Tetragonal Eu5Au2Bi from first principles

The starting structure is that of Dy5Au2Sb (I4/mcm), with Dy replaced by Eu, and Sb replaced by Bi.

Method
VASP relaxed the atoms and the lattice in PBE+U, with PBE PAW potentials (Eu, Au, Bi), a 520 eV cutoff, Gaussian smearing of 0.1 eV, U = 6 eV on Eu f and 4×4×4 k-points along the computed cell's own vectors. The spins are collinear and spin–orbit coupling is left out, so no moment has an orbital part. An atom's moment is the part within a sphere round it, so the atoms' moments needn't add up to the cell's. In a test, a search of spin orders like the one below ended with antiparallel spins for three in four known antiferromagnets, and with parallel ones for seven in eight ferromagnets.

Computing times, on virtual CPUs of a shared Intel Xeon server
Method | k-points | Work | Runs | Total CPU time
PBE+U (VASP) | 4×4×4 | 1 cell of 16 atoms, relaxed | 5 | 78 h
A total includes any relaxation, mostly from another method's geometry, and further runs for band edges, spin states, other properties or references, whose cells and meshes can differ.

The PBE+U formation energy is against the pure elements, each relaxed by the same method, and has no fitted corrections. In a test on known compounds, such values lay typically 0.05 eV per atom from measured enthalpies, and over 0.18 in one case of ten. It doesn't show whether the crystal is stable against other compounds.

Structure
The crystal is tetragonal, I4/mcm (No. 140), with a = 8.460 Å, c = 15.040 Å. These and the sites are of the conventional cell, and the computed one has 16 atoms.

Element | Site | Position | Spin moment in PBE+U (μB)
Eu | 4c | 0, 0, 0 | 6.77
Eu | 16l | 0.3371, 0.1629, 0.1403 | 6.81
Au | 8h | 0.1309, 0.3691, 0 | 0.00
Bi | 4a | 0, 0, 1/4 | −0.04

Results
Net spin moment of the 16-atom cell: PBE+U gives 73.80 μB
Formation energy: PBE+U gives −0.716 eV/atom
Volume: PBE+U gives 33.64 Å³ per atom

In PBE+U the state given has parallel spins, and no gap or one of under 0.1 eV. Its spins started with sizes of 7 μB on Eu. The crystal was first relaxed from a start with parallel spins, and two other patterns of signs were then tried at that geometry. The first state is the one given. The nearest other had antiparallel spins that don't cancel, with a net moment of 59.08 μB for this cell, and lay 9 meV per atom of Eu above it. So small a difference leaves the true order open. The relaxation kept the symmetry of the atoms and their starting spins. Any distortions of under 0.02 Å were then averaged out.